Relaxed structures: Sr2RuGaN

In Sr2RuGaN, every Ru atom was replaced by Ti, Rh or Ir. Each began in the structure of Sr2RuGaN, and the atoms and the lattice relaxed within its symmetry.

Sr2RuGaN (P4/mmm), relaxed in optPBE-vdW (VASP):
{"group": "P4/mmm", "cell": {"a": 5.41, "c": 3.837}, "sites": [["Ga", "1c", 0.5, 0.5, 0], ["N", "1b", 0, 0, 0.5], ["Ru", "1a", 0, 0, 0], ["Sr", "2e", 0, 0.5, 0.5]]}

Sr2RuGaN (P4/mmm), relaxed in LDA (SIESTA):
{"group": "P4/mmm", "cell": {"a": 5.234, "c": 3.782}, "sites": [["Ga", "1c", 0.5, 0.5, 0], ["N", "1b", 0, 0, 0.5], ["Ru", "1a", 0, 0, 0], ["Sr", "2e", 0, 0.5, 0.5]]}

Sr2TiGaN (P4/mmm), spin-polarized, unstable to distortion according to a learned potential, relaxed in PBEsol (our DFT code):
{"group": "P4/mmm", "cell": {"a": 5.355, "c": 3.959}, "sites": [["Ga", "1c", 0.5, 0.5, 0], ["N", "1b", 0, 0, 0.5], ["Sr", "2e", 0, 0.5, 0.5], ["Ti", "1a", 0, 0, 0]]}

Sr2TiGaN (P4/mmm), spin-polarized, unstable to distortion according to a learned potential, relaxed in optPBE-vdW (VASP):
{"group": "P4/mmm", "cell": {"a": 5.464, "c": 4.011}, "sites": [["Ga", "1c", 0.5, 0.5, 0], ["N", "1b", 0, 0, 0.5], ["Sr", "2e", 0, 0.5, 0.5], ["Ti", "1a", 0, 0, 0]]}

Sr2TiGaN (P4/mmm), spin-polarized, unstable to distortion according to a learned potential, relaxed in LDA (SIESTA):
{"group": "P4/mmm", "cell": {"a": 5.279, "c": 3.941}, "sites": [["Ga", "1c", 0.5, 0.5, 0], ["N", "1b", 0, 0, 0.5], ["Sr", "2e", 0, 0.5, 0.5], ["Ti", "1a", 0, 0, 0]]}

Sr2RhGaN (P4/mmm), relaxed in PBEsol (our DFT code):
{"group": "P4/mmm", "cell": {"a": 5.335, "c": 3.776}, "sites": [["Ga", "1c", 0.5, 0.5, 0], ["N", "1b", 0, 0, 0.5], ["Rh", "1a", 0, 0, 0], ["Sr", "2e", 0, 0.5, 0.5]]}

Sr2RhGaN (P4/mmm), relaxed in optPBE-vdW (VASP):
{"group": "P4/mmm", "cell": {"a": 5.441, "c": 3.836}, "sites": [["Ga", "1c", 0.5, 0.5, 0], ["N", "1b", 0, 0, 0.5], ["Rh", "1a", 0, 0, 0], ["Sr", "2e", 0, 0.5, 0.5]]}

Sr2RhGaN (P4/mmm), relaxed in LDA (SIESTA):
{"group": "P4/mmm", "cell": {"a": 5.263, "c": 3.774}, "sites": [["Ga", "1c", 0.5, 0.5, 0], ["N", "1b", 0, 0, 0.5], ["Rh", "1a", 0, 0, 0], ["Sr", "2e", 0, 0.5, 0.5]]}

Sr2IrGaN (P4/mmm), relaxed in PBEsol (our DFT code):
{"group": "P4/mmm", "cell": {"a": 5.36, "c": 3.761}, "sites": [["Ga", "1c", 0.5, 0.5, 0], ["Ir", "1a", 0, 0, 0], ["N", "1b", 0, 0, 0.5], ["Sr", "2e", 0, 0.5, 0.5]]}

Sr2IrGaN (P4/mmm), relaxed in optPBE-vdW (VASP):
{"group": "P4/mmm", "cell": {"a": 5.468, "c": 3.823}, "sites": [["Ga", "1c", 0.5, 0.5, 0], ["Ir", "1a", 0, 0, 0], ["N", "1b", 0, 0, 0.5], ["Sr", "2e", 0, 0.5, 0.5]]}

Sr2IrGaN (P4/mmm), relaxed in LDA (SIESTA):
{"group": "P4/mmm", "cell": {"a": 5.288, "c": 3.753}, "sites": [["Ga", "1c", 0.5, 0.5, 0], ["Ir", "1a", 0, 0, 0], ["N", "1b", 0, 0, 0.5], ["Sr", "2e", 0, 0.5, 0.5]]}
